Relaxed structures: Ga3Al2N5

In Ga3Al2N5, one Ga atom in 15 (site 1 of 2) was replaced by Zn, Cd or Pb. All runs used one cell of 50 atoms, in which the atoms and the lattice relaxed.

Ga3Al2N5 (Imm2), relaxed in r2SCAN:
{"group": "Imm2", "cell": {"a": 3.146, "b": 15.73, "c": 4.44}, "sites": [["Al", "4d", 0, 0.0993, 0.9996], ["Ga", "2b", 0, 0.5, 0.9998], ["Ga", "4d", 0, 0.3004, 0.0004], ["N", "2a", 0, 0, 0.24], ["N", "4d", 0, 0.1973, 0.2433], ["N", "4d", 0, 0.4001, 0.2618]]}

Zn substituting for Ga (site 1 of 2) in Ga3Al2N5 (Imm2), 1 in 15, relaxed in r2SCAN:
50
Lattice="6.284 0.0014 -4.4478 3.1417 -0.0026 8.8952 -4.7129 -7.8816 -2.2213" pbc="T T T"
N 1.574 -6.308 -5.515
Al -0.002 -6.317 -4.448
Ga 3.15 -3.145 -4.443
N -0.002 -7.879 -3.377
N 3.146 -4.769 -3.365
N 3.139 -1.568 -3.28
Ga -1.573 -7.875 -2.215
Zn -1.571 -4.735 -2.208
Ga 1.563 -4.735 -2.217
Al 4.713 -1.561 -2.224
N 1.57 -6.306 -1.062
N 1.568 -3.112 -1.14
N 4.707 -3.108 -1.147
N -1.569 -6.357 -1.03
Al -3.136 -6.321 -0.003
Al -0.007 -6.32 0
Al 3.142 -6.315 -0.002
Ga -0.008 -3.146 0.007
Ga 3.142 -3.147 0.006
Ga 6.284 -3.149 0.009
Ga 6.28 0.001 0
N 3.143 -7.873 1.068
N 0 -4.77 1.085
N 3.137 -4.77 1.083
N 0.003 -1.567 1.167
N 3.141 -1.584 1.163
N 6.283 -1.573 1.16
Ga -1.57 -4.737 2.233
Ga 1.57 -4.737 2.233
Ga 4.723 -4.737 2.228
Al 1.572 -1.565 2.224
Al 4.713 -1.564 2.22
Al 7.853 -1.566 2.227
N 1.572 -3.112 3.307
N 4.72 -3.112 3.303
N 1.566 -0.005 3.297
N 4.717 -0.007 3.296
N -1.575 -6.313 3.38
N 1.57 -6.31 3.384
Al -0.001 -6.32 4.447
Ga 3.141 -0.005 4.444
Ga 6.287 -0.003 4.446
Ga 3.141 -3.151 4.457
N -0.042 -4.77 5.492
N 3.19 -4.77 5.492
N 3.142 -1.576 5.609
Al 4.711 -1.567 6.672
N 4.712 -0.003 7.737
N 1.573 -3.068 7.785
Ga 3.142 -0.004 8.892

Zn substituting for Ga (site 1 of 2) in Ga3Al2N5 (Imm2), 1 in 15, relaxed in PBEsol:
50
Lattice="6.2929 -0.0011 -4.4448 3.1501 0.0012 8.8948 -4.721 -7.8795 -2.2262" pbc="T T T"
N 1.574 -6.31 -5.516
Al -0.004 -6.316 -4.449
Ga 3.153 -3.146 -4.446
N 3.151 -4.767 -3.363
N 3.143 -1.571 -3.28
Ga -1.576 -7.874 -2.219
Ga 1.57 -7.877 -2.223
Zn -1.575 -4.736 -2.213
Ga 1.565 -4.735 -2.222
Al 4.72 -1.562 -2.225
N 4.719 -0.001 -1.151
N 1.574 -6.304 -1.062
N 1.572 -3.114 -1.14
N 4.716 -3.11 -1.146
N -1.572 -6.353 -1.035
Al -3.142 -6.316 -0.009
Al -0.007 -6.316 -0.005
Al 3.149 -6.313 -0.003
Ga -0.008 -3.144 0.002
Ga 3.148 -3.146 0.004
Ga 6.294 -3.148 0.01
N 3.149 -7.871 1.068
N 0.003 -4.766 1.083
N 3.143 -4.767 1.083
N 0.004 -1.568 1.166
N 3.148 -1.584 1.162
N 6.294 -1.572 1.161
Ga -1.57 -4.735 2.227
Ga 1.574 -4.735 2.231
Ga 4.731 -4.735 2.227
Al 1.576 -1.562 2.223
Al 4.721 -1.561 2.22
Al 7.867 -1.565 2.228
N 1.575 -3.111 3.307
N 4.728 -3.11 3.303
N 1.57 -0.002 3.299
N 4.727 -0.004 3.299
N -1.574 -6.309 3.377
N 1.575 -6.307 3.382
Al 0.002 -6.315 4.445
Ga 3.149 -0.001 4.444
Ga 6.298 -0.001 4.449
Ga 3.148 -3.147 4.455
N -0.038 -4.764 5.493
N 3.193 -4.764 5.494
N 3.149 -1.573 5.607
Al 4.72 -1.564 6.67
N 4.724 -0.002 7.741
N 1.578 -3.068 7.781
Ga 3.15 -0.001 8.891

Cd substituting for Ga (site 1 of 2) in Ga3Al2N5 (Imm2), 1 in 15, spin-polarized, relaxed in PBEsol (doubtful):
50
Lattice="6.3131 -0.0002 -4.4669 3.1588 -0.0019 8.937 -4.7348 -7.9082 -2.2338" pbc="T T T"
N 1.595 -6.34 -5.555
Al 0.014 -6.354 -4.493
Ga 3.15 -3.139 -4.441
N -0.003 -7.905 -3.391
N 3.178 -4.785 -3.383
N 3.142 -1.564 -3.277
Ga 1.568 -7.905 -2.226
Cd -1.577 -4.75 -2.22
Ga 1.598 -4.752 -2.229
Al 4.732 -1.559 -2.24
N 4.717 -3.114 -1.17
N 1.575 -6.325 -1.064
N 1.574 -3.126 -1.142
N -1.574 -6.499 -0.954
Al -3.162 -6.361 0.016
Al 0.008 -6.361 0.023
Al 3.157 -6.328 -0.006
Ga 3.156 -3.165 0.002
Ga 0.009 -3.139 0.031
Ga 6.296 -3.138 -0.018
Ga 3.154 -0.029 0.006
N 3.161 -7.875 1.078
N 0.005 -4.786 1.091
N 3.134 -4.784 1.088
N 0.013 -1.557 1.188
N 3.161 -1.612 1.172
N 6.315 -1.577 1.164
Ga -1.571 -4.754 2.236
Ga 1.574 -4.754 2.248
Ga 4.72 -4.755 2.237
Al 1.586 -1.568 2.24
Al 4.743 -1.57 2.228
Al 7.89 -1.538 2.241
N 1.58 -3.124 3.324
N 4.759 -3.12 3.307
N 1.563 -0.017 3.332
N 4.753 -0.023 3.33
N -1.593 -6.344 3.375
N 1.58 -6.332 3.402
Al -0.015 -6.359 4.441
Ga 3.174 -3.142 4.453
Ga 3.155 -0.012 4.46
Ga 6.324 -0.007 4.476
N -0.158 -4.782 5.425
N 3.323 -4.783 5.43
N 3.154 -1.583 5.636
Al 4.726 -1.574 6.708
N 4.738 -0.005 7.775
N 1.584 -2.957 7.909
Ga 3.164 -0.005 8.928

Pb substituting for Ga (site 1 of 2) in Ga3Al2N5 (Imm2), 1 in 15, spin-polarized, relaxed in r2SCAN:
50
Lattice="6.332 -0.005 -4.4764 3.1653 0.01 8.9517 -4.7486 -7.9378 -2.2466" pbc="T T T"
N 1.613 -6.371 -5.579
Al 0.033 -6.39 -4.528
Al 3.15 -6.407 -4.446
Ga 3.144 -3.135 -4.43
N -0.005 -7.935 -3.411
N 3.2 -4.811 -3.409
N 3.144 -1.564 -3.273
Ga 1.569 -7.937 -2.239
Pb -1.591 -4.753 -2.224
Ga 1.636 -4.77 -2.246
Al 4.744 -1.565 -2.248
N 1.576 -3.141 -1.152
N 4.722 -3.122 -1.188
N 1.576 -6.349 -1.078
N -1.573 -6.589 -0.925
Al 0.029 -6.4 0.039
Al 3.161 -6.337 -0.016
Ga 3.163 -3.181 -0.007
Ga 6.297 -3.132 -0.049
Ga 3.164 -0.068 -0.002
Ga 0.034 -3.132 0.053
N 3.169 -7.878 1.071
N 0.003 -4.807 1.08
N 3.125 -4.799 1.08
N 0.02 -1.553 1.2
N 3.172 -1.63 1.174
N 6.336 -1.583 1.165
Ga -1.573 -4.766 2.223
Ga 1.571 -4.766 2.242
Ga 4.696 -4.766 2.224
Al 1.593 -1.573 2.249
Al 4.763 -1.579 2.229
Al 7.914 -1.495 2.241
N 1.582 -3.133 3.328
N 4.778 -3.127 3.302
N 1.562 -0.025 3.344
N 4.773 -0.032 3.343
N -1.611 -6.367 3.36
N 1.582 -6.346 3.408
Al -0.038 -6.386 4.417
Ga 3.195 -3.134 4.434
Ga 3.16 -0.01 4.464
Ga 6.345 0.002 4.49
N -0.216 -4.797 5.388
N 3.37 -4.797 5.407
N 3.159 -1.585 5.645
Ga -1.572 -7.926 6.696
Al 4.734 -1.569 6.722
N 4.748 0.006 7.783
N 1.591 -2.868 7.975

Pb substituting for Ga (site 1 of 2) in Ga3Al2N5 (Imm2), 1 in 15, spin-polarized, relaxed in PBEsol:
50
Lattice="6.3394 0.0004 -4.4727 3.1736 -0.0012 8.951 -4.7563 -7.9368 -2.2381" pbc="T T T"
N 1.611 -6.366 -5.57
Al 0.029 -6.387 -4.519
Al 3.15 -6.401 -4.436
Ga 3.144 -3.134 -4.426
N -0.005 -7.931 -3.399
N 3.205 -4.805 -3.397
N 3.15 -1.561 -3.271
Ga 1.57 -7.936 -2.228
Pb -1.594 -4.755 -2.221
Ga 1.638 -4.769 -2.237
Al 4.75 -1.564 -2.245
N 4.731 -3.121 -1.181
N 1.579 -6.348 -1.069
N 1.58 -3.139 -1.146
N -1.577 -6.583 -0.919
Al 0.03 -6.4 0.046
Al 3.167 -6.34 -0.008
Ga 3.169 -3.184 -0.003
Ga 6.307 -3.133 -0.042
Ga 3.168 -0.068 -0.002
Ga 0.034 -3.137 0.054
N 3.175 -7.882 1.083
N 0.004 -4.806 1.089
N 3.131 -4.8 1.09
N 0.021 -1.556 1.199
N 3.177 -1.63 1.174
N 6.345 -1.582 1.168
Ga -1.574 -4.771 2.231
Ga 4.702 -4.771 2.235
Al 1.596 -1.576 2.249
Al 4.769 -1.581 2.231
Al 7.925 -1.502 2.243
Ga 1.575 -4.771 2.25
N 1.585 -3.136 3.332
N 4.786 -3.129 3.306
N 1.565 -0.026 3.344
N 4.782 -0.033 3.345
N -1.609 -6.373 3.368
N 1.587 -6.352 3.415
Al -0.034 -6.395 4.425
Ga 3.2 -3.14 4.438
Ga 3.166 -0.017 4.463
Ga 6.356 -0.007 4.491
N -0.212 -4.803 5.398
N 3.376 -4.803 5.416
N 3.166 -1.591 5.646
Al 4.744 -1.579 6.722
N 4.758 -0.004 7.785
N 1.595 -2.889 7.972
Ga 3.184 -0.003 8.941
